Relaxed structures: KNiRhCl6

In KNiRhCl6, every K atom was replaced by Ag, Cs or Tl. Each began in the structure of KNiRhCl6, and the atoms and the lattice relaxed within its symmetry.

KNiRhCl6 (P-31m), spin-polarized, relaxed in r2SCAN+rVV10 (VASP):
{"group": "P-31m", "cell": {"a": 6.176, "c": 13.415}, "sites": [["Cl", "6k", 0, 0.3592, 0.4033], ["Cl", "6k", 0, 0.379, 0.8981], ["K", "2e", 0, 0, 0.2293], ["Ni", "2c", "1/3", "2/3", 0], ["Rh", "2d", "1/3", "2/3", 0.5]]}

KNiRhCl6 (P-31m), spin-polarized, relaxed in rev-vdW-DF2 (VASP):
{"group": "P-31m", "cell": {"a": 6.188, "c": 13.433}, "sites": [["Cl", "6k", 0, 0.3592, 0.4031], ["Cl", "6k", 0, 0.3801, 0.8993], ["K", "2e", 0, 0, 0.2312], ["Ni", "2c", "1/3", "2/3", 0], ["Rh", "2d", "1/3", "2/3", 0.5]]}

AgNiRhCl6 (P-31m), spin-polarized, relaxed in rev-vdW-DF2 (VASP):
{"group": "P-31m", "cell": {"a": 6.214, "c": 11.531}, "sites": [["Ag", "2e", 0, 0, 0.1354], ["Cl", "6k", 0, 0.3538, 0.3907], ["Cl", "6k", 0, 0.3906, 0.8776], ["Ni", "2c", "1/3", "2/3", 0], ["Rh", "2d", "1/3", "2/3", 0.5]]}

CsNiRhCl6 (P-31m), spin-polarized, relaxed in rev-vdW-DF2 (VASP):
{"group": "P-31m", "cell": {"a": 6.147, "c": 15.559}, "sites": [["Cl", "6k", 0, 0.3558, 0.416], ["Cl", "6k", 0, 0.3733, 0.9138], ["Cs", "2e", 0, 0, 0.2335], ["Ni", "2c", "1/3", "2/3", 0], ["Rh", "2d", "1/3", "2/3", 0.5]]}

TlNiRhCl6 (P-31m), spin-polarized, relaxed in rev-vdW-DF2 (VASP):
{"group": "P-31m", "cell": {"a": 6.136, "c": 14.097}, "sites": [["Cl", "6k", 0, 0.3549, 0.4082], ["Cl", "6k", 0, 0.3727, 0.9031], ["Ni", "2c", "1/3", "2/3", 0], ["Rh", "2d", "1/3", "2/3", 0.5], ["Tl", "2e", 0, 0, 0.2198]]}

AgNiRhCl6 (P-31m), held on the lattice of KNiRhCl6, spin-polarized, relaxed in r2SCAN+rVV10 (VASP):
{"group": "P-31m", "cell": {"a": 6.178, "c": 13.395}, "sites": [["Ag", "2e", 0, 0, 0.1112], ["Cl", "6k", 0, 0.3569, 0.404], ["Cl", "6k", 0, 0.3932, 0.8923], ["Ni", "2c", "1/3", "2/3", 0], ["Rh", "2d", "1/3", "2/3", 0.5]]}

AgNiRhCl6 (P-31m), held on the lattice of KNiRhCl6, spin-polarized, relaxed in rev-vdW-DF2 (VASP):
{"group": "P-31m", "cell": {"a": 6.188, "c": 13.438}, "sites": [["Ag", "2e", 0, 0, 0.1133], ["Cl", "6k", 0, 0.3566, 0.4043], ["Cl", "6k", 0, 0.3931, 0.8928], ["Ni", "2c", "1/3", "2/3", 0], ["Rh", "2d", "1/3", "2/3", 0.5]]}
